Relaxed structures: TaW

Films of TaW with (010) faces were cut to different thicknesses. Each has the bulk's composition, and bare surfaces. Indices refer to the conventional cell of the ordered crystal (P2/m). On the cubic axes of the simpler crystal in which Ta and W aren't told apart, (010) is of the type {110}. The in-plane lattice was held at the bulk's, and all atoms relaxed.

The (010) surface of TaW (P2/m), 6.8 Å film, relaxed in r2SCAN:
12
Lattice="10.4983 0.0057 0 -0.2269 2.8053 0 0 0 17.5367" pbc="T T F"
Ta 0 0 6.473
Ta 5.136 1.405 6.482
W 7.781 0.676 6.591
W 2.491 2.135 6.591
W 3.94 0.328 8.768
Ta 1.251 1.082 8.768
Ta 9.02 1.729 8.768
W 6.331 2.483 8.768
W 7.781 0.676 10.946
W 2.491 2.135 10.946
Ta 0 0 11.064
Ta 5.136 1.405 11.055

The (010) surface of TaW (P2/m), 6.8 Å film, relaxed in PBEsol:
12
Lattice="10.4638 -0.0077 0 -0.2297 2.7864 0 0 0 17.5367" pbc="T T F"
Ta 0 0 6.482
Ta 5.117 1.389 6.495
W 7.756 0.669 6.601
W 2.478 2.109 6.601
W 3.927 0.323 8.768
Ta 1.245 1.07 8.768
Ta 8.989 1.709 8.768
W 6.307 2.456 8.768
W 7.756 0.669 10.936
W 2.478 2.109 10.936
Ta 5.117 1.389 11.042
Ta 0 0 11.054

The (010) surface of TaW (P2/m), 11.3 Å film, relaxed in r2SCAN:
20
Lattice="10.4983 0.0057 0 -0.2269 2.8053 0 0 0 22.0734" pbc="T T F"
Ta 0 0 6.465
Ta 5.136 1.405 6.476
W 7.775 0.667 6.585
W 2.497 2.143 6.585
Ta 1.259 1.084 8.745
Ta 9.012 1.727 8.745
W 3.935 0.33 8.752
W 6.336 2.481 8.752
Ta 0 0 11.037
W 7.78 0.682 11.037
Ta 5.136 1.405 11.037
W 2.491 2.129 11.037
W 3.935 0.33 13.321
Ta 1.259 1.084 13.328
Ta 9.012 1.727 13.328
W 6.336 2.481 13.321
W 7.775 0.667 15.489
W 2.497 2.143 15.489
Ta 0 0 15.608
Ta 5.136 1.405 15.597

The (010) surface of TaW (P2/m), 11.3 Å film, relaxed in PBEsol:
20
Lattice="10.4638 -0.0077 0 -0.2297 2.7864 0 0 0 22.0734" pbc="T T F"
Ta 0 0 6.498
Ta 5.117 1.389 6.51
W 7.752 0.664 6.611
W 2.483 2.115 6.611
W 3.921 0.325 8.766
Ta 1.253 1.07 8.76
Ta 8.982 1.708 8.76
W 6.313 2.454 8.766
Ta 0 0 11.037
W 7.754 0.673 11.037
Ta 5.117 1.389 11.037
W 2.48 2.105 11.037
W 3.921 0.325 13.307
Ta 1.253 1.07 13.314
Ta 8.982 1.708 13.314
W 6.313 2.454 13.307
W 7.752 0.664 15.462
W 2.483 2.115 15.462
Ta 0 0 15.575
Ta 5.117 1.389 15.563

The (010) surface of TaW (P2/m), 15.9 Å film, relaxed in r2SCAN:
28
Lattice="10.4983 0.0057 0 -0.2269 2.8053 0 0 0 26.6101" pbc="T T F"
Ta 0 0 6.453
Ta 5.136 1.405 6.469
W 7.773 0.667 6.574
W 2.498 2.144 6.574
W 3.936 0.333 8.74
Ta 1.26 1.085 8.729
Ta 9.011 1.726 8.729
W 6.336 2.478 8.74
Ta 0 0 11.015
W 7.779 0.679 11.024
Ta 5.136 1.405 11.026
W 2.492 2.132 11.024
W 3.927 0.334 13.305
Ta 1.266 1.082 13.305
Ta 9.005 1.729 13.305
W 6.345 2.477 13.305
Ta 0 0 15.595
W 7.779 0.679 15.587
Ta 5.136 1.405 15.584
W 2.492 2.132 15.587
W 3.936 0.333 17.87
Ta 1.26 1.085 17.881
Ta 9.011 1.726 17.881
W 6.336 2.478 17.87
W 7.773 0.667 20.036
W 2.498 2.144 20.036
Ta 5.136 1.405 20.141
Ta 0 0 20.158

The (010) surface of TaW (P2/m), 15.9 Å film, relaxed in PBEsol:
28
Lattice="10.4638 -0.0077 0 -0.2297 2.7864 0 0 0 26.6101" pbc="T T F"
Ta 0 0 6.499
Ta 5.117 1.389 6.518
W 7.75 0.663 6.615
W 2.484 2.116 6.615
W 3.921 0.327 8.77
Ta 1.253 1.07 8.759
Ta 8.981 1.709 8.759
W 6.313 2.452 8.77
Ta 0 0 11.034
W 7.754 0.671 11.039
Ta 5.117 1.389 11.043
W 2.48 2.107 11.039
W 3.913 0.33 13.305
Ta 1.261 1.067 13.305
Ta 8.973 1.712 13.305
W 6.321 2.449 13.305
Ta 0 0 15.576
W 7.754 0.671 15.571
Ta 5.117 1.389 15.567
W 2.48 2.107 15.571
W 3.921 0.327 17.84
W 6.313 2.452 17.84
Ta 1.253 1.07 17.851
Ta 8.981 1.709 17.851
W 7.75 0.663 19.995
W 2.484 2.116 19.995
Ta 0 0 20.111
Ta 5.117 1.389 20.092

The (010) surface of TaW (P2/m), 20.4 Å film, relaxed in r2SCAN:
36
Lattice="10.4983 0.0057 0 -0.2269 2.8053 0 0 0 31.1469" pbc="T T F"
Ta 0 0 6.433
Ta 5.136 1.405 6.45
W 7.772 0.667 6.556
W 2.499 2.144 6.556
W 3.936 0.332 8.723
Ta 1.26 1.086 8.71
Ta 9.012 1.725 8.71
W 6.335 2.479 8.723
Ta 0 0 10.996
W 7.779 0.677 11.007
Ta 5.136 1.405 11.011
W 2.492 2.134 11.007
W 3.927 0.335 13.289
Ta 1.266 1.083 13.285
Ta 9.005 1.728 13.285
W 6.344 2.476 13.289
Ta 0 0 15.573
W 7.778 0.672 15.573
Ta 5.136 1.405 15.573
W 2.493 2.139 15.573
W 3.927 0.335 17.858
Ta 1.266 1.083 17.862
Ta 9.005 1.728 17.862
W 6.344 2.476 17.858
W 7.779 0.677 20.14
Ta 5.136 1.405 20.136
W 2.492 2.134 20.14
Ta 0 0 20.151
W 3.936 0.332 22.423
Ta 1.26 1.086 22.437
Ta 9.012 1.725 22.437
W 6.335 2.479 22.423
W 7.772 0.667 24.591
W 2.499 2.144 24.591
Ta 0 0 24.714
Ta 5.136 1.405 24.697

The (010) surface of TaW (P2/m), 20.4 Å film, relaxed in PBEsol:
36
Lattice="10.4638 -0.0077 0 -0.2297 2.7864 0 0 0 31.1469" pbc="T T F"
Ta 0 0 6.498
Ta 5.117 1.389 6.515
W 7.748 0.661 6.617
W 2.487 2.118 6.617
W 3.922 0.326 8.772
Ta 1.253 1.071 8.759
Ta 8.981 1.708 8.759
W 6.312 2.452 8.772
Ta 0 0 11.033
W 7.753 0.669 11.04
Ta 5.117 1.389 11.045
W 2.481 2.11 11.04
W 3.914 0.33 13.306
Ta 1.262 1.067 13.302
Ta 8.972 1.712 13.302
W 6.321 2.448 13.306
Ta 0 0 15.573
W 7.753 0.667 15.573
Ta 5.117 1.389 15.573
W 2.482 2.111 15.573
W 3.914 0.33 17.841
Ta 1.262 1.067 17.844
Ta 8.972 1.712 17.844
W 6.321 2.448 17.841
Ta 0 0 20.114
W 7.753 0.669 20.107
Ta 5.117 1.389 20.102
W 2.481 2.11 20.107
W 3.922 0.326 22.375
Ta 1.253 1.071 22.388
Ta 8.981 1.708 22.388
W 6.312 2.452 22.375
W 7.748 0.661 24.53
W 2.487 2.118 24.53
Ta 0 0 24.649
Ta 5.117 1.389 24.632
